Relaxed structures: Cu12Sn3Sb

In Cu12Sn3Sb, every Cu atom was replaced by Pd or Ag. Each began in the structure of Cu12Sn3Sb, and the atoms and the lattice relaxed within its symmetry.

Cu12Sn3Sb (Pmm2), relaxed in PBEsol (SIESTA):
{"group": "Pmm2", "cell": {"a": 5.422, "b": 8.47, "c": 4.853}, "sites": [["Cu", "1c", 0.5, 0, 0.2946], ["Cu", "1d", 0.5, 0.5, 0.2888], ["Cu", "2e", 0.2498, 0, 0.8474], ["Cu", "2f", 0.2456, 0.5, 0.8479], ["Cu", "2g", 0, 0.2508, 0.7124], ["Cu", "4i", 0.2556, 0.2504, 0.1508], ["Sb", "1a", 0, 0, 0.3464], ["Sn", "1b", 0, 0.5, 0.3482], ["Sn", "2h", 0.5, 0.2512, 0.6515]]}

Pd12Sn3Sb (Pmm2), relaxed in PBE (VASP):
{"group": "Pmm2", "cell": {"a": 5.794, "b": 9.335, "c": 4.876}, "sites": [["Pd", "1c", 0.5, 0, 0.3144], ["Pd", "1d", 0.5, 0.5, 0.319], ["Pd", "2e", 0.2491, 0, 0.8121], ["Pd", "2f", 0.2494, 0.5, 0.8213], ["Pd", "2g", 0, 0.2515, 0.6841], ["Pd", "4i", 0.2496, 0.2494, 0.1837], ["Sb", "1a", 0, 0, 0.3048], ["Sn", "1b", 0, 0.5, 0.3166], ["Sn", "2h", 0.5, 0.2512, 0.6877]]}

Pd12Sn3Sb (Pmm2), relaxed in PBEsol (SIESTA):
{"group": "Pmm2", "cell": {"a": 5.727, "b": 9.214, "c": 4.797}, "sites": [["Pd", "1c", 0.5, 0, 0.312], ["Pd", "1d", 0.5, 0.5, 0.3141], ["Pd", "2e", 0.2495, 0, 0.8133], ["Pd", "2f", 0.2495, 0.5, 0.8191], ["Pd", "2g", 0, 0.2512, 0.6874], ["Pd", "4i", 0.2497, 0.2499, 0.1839], ["Sb", "1a", 0, 0, 0.3093], ["Sn", "1b", 0, 0.5, 0.3162], ["Sn", "2h", 0.5, 0.251, 0.6865]]}

Ag12Sn3Sb (Pmm2), relaxed in r2SCAN (VASP):
{"group": "Pmm2", "cell": {"a": 6.05, "b": 9.617, "c": 5.217}, "sites": [["Ag", "1c", 0.5, 0, 0.3287], ["Ag", "1d", 0.5, 0.5, 0.3273], ["Ag", "2e", 0.2531, 0, 0.839], ["Ag", "2f", 0.2523, 0.5, 0.8345], ["Ag", "2g", 0, 0.253, 0.6754], ["Ag", "4i", 0.2506, 0.2518, 0.1621], ["Sb", "1a", 0, 0, 0.3307], ["Sn", "1b", 0, 0.5, 0.3284], ["Sn", "2h", 0.5, 0.2498, 0.6694]]}

Ag12Sn3Sb (Pmm2), relaxed in PBE (VASP):
{"group": "Pmm2", "cell": {"a": 6.094, "b": 9.706, "c": 5.281}, "sites": [["Ag", "1c", 0.5, 0, 0.3258], ["Ag", "1d", 0.5, 0.5, 0.3255], ["Ag", "2e", 0.2523, 0, 0.8381], ["Ag", "2f", 0.2521, 0.5, 0.8348], ["Ag", "2g", 0, 0.2525, 0.6768], ["Ag", "4i", 0.2502, 0.2513, 0.1625], ["Sb", "1a", 0, 0, 0.3342], ["Sn", "1b", 0, 0.5, 0.3311], ["Sn", "2h", 0.5, 0.2499, 0.6671]]}

Ag12Sn3Sb (Pmm2), relaxed in PBEsol (SIESTA):
{"group": "Pmm2", "cell": {"a": 5.959, "b": 9.521, "c": 5.161}, "sites": [["Ag", "1c", 0.5, 0, 0.3217], ["Ag", "1d", 0.5, 0.5, 0.3215], ["Ag", "2e", 0.2527, 0, 0.8383], ["Ag", "2f", 0.2521, 0.5, 0.8348], ["Ag", "2g", 0, 0.2522, 0.6816], ["Ag", "4i", 0.2505, 0.2515, 0.1623], ["Sb", "1a", 0, 0, 0.3356], ["Sn", "1b", 0, 0.5, 0.3323], ["Sn", "2h", 0.5, 0.2498, 0.665]]}

Pd12Sn3Sb (Pmm2), held on the lattice of Cu12Sn3Sb, relaxed in r2SCAN (VASP):
{"group": "Pmm2", "cell": {"a": 5.453, "b": 8.518, "c": 4.883}, "sites": [["Pd", "1c", 0.5, 0, 0.3373], ["Pd", "1d", 0.5, 0.5, 0.3348], ["Pd", "2e", 0.2498, 0, 0.8318], ["Pd", "2f", 0.2487, 0.5, 0.8333], ["Pd", "2g", 0, 0.2495, 0.6633], ["Pd", "4i", 0.25, 0.2496, 0.1679], ["Sb", "1a", 0, 0, 0.3221], ["Sn", "1b", 0, 0.5, 0.3273], ["Sn", "2h", 0.5, 0.2512, 0.675]]}

Pd12Sn3Sb (Pmm2), held on the lattice of Cu12Sn3Sb, relaxed in PBE (VASP):
{"group": "Pmm2", "cell": {"a": 5.513, "b": 8.585, "c": 4.995}, "sites": [["Pd", "1c", 0.5, 0, 0.3402], ["Pd", "1d", 0.5, 0.5, 0.3373], ["Pd", "2e", 0.2498, 0, 0.834], ["Pd", "2f", 0.2484, 0.5, 0.835], ["Pd", "2g", 0, 0.2492, 0.6608], ["Pd", "4i", 0.2502, 0.2496, 0.1661], ["Sb", "1a", 0, 0, 0.3215], ["Sn", "1b", 0, 0.5, 0.3276], ["Sn", "2h", 0.5, 0.2512, 0.6749]]}

Pd12Sn3Sb (Pmm2), held on the lattice of Cu12Sn3Sb, relaxed in PBEsol (SIESTA):
{"group": "Pmm2", "cell": {"a": 5.418, "b": 8.469, "c": 4.857}, "sites": [["Pd", "1c", 0.5, 0, 0.3323], ["Pd", "1d", 0.5, 0.5, 0.3309], ["Pd", "2e", 0.25, 0, 0.8326], ["Pd", "2f", 0.2488, 0.5, 0.8344], ["Pd", "2g", 0, 0.2498, 0.6682], ["Pd", "4i", 0.2502, 0.2498, 0.1667], ["Sb", "1a", 0, 0, 0.3269], ["Sn", "1b", 0, 0.5, 0.3308], ["Sn", "2h", 0.5, 0.2511, 0.671]]}
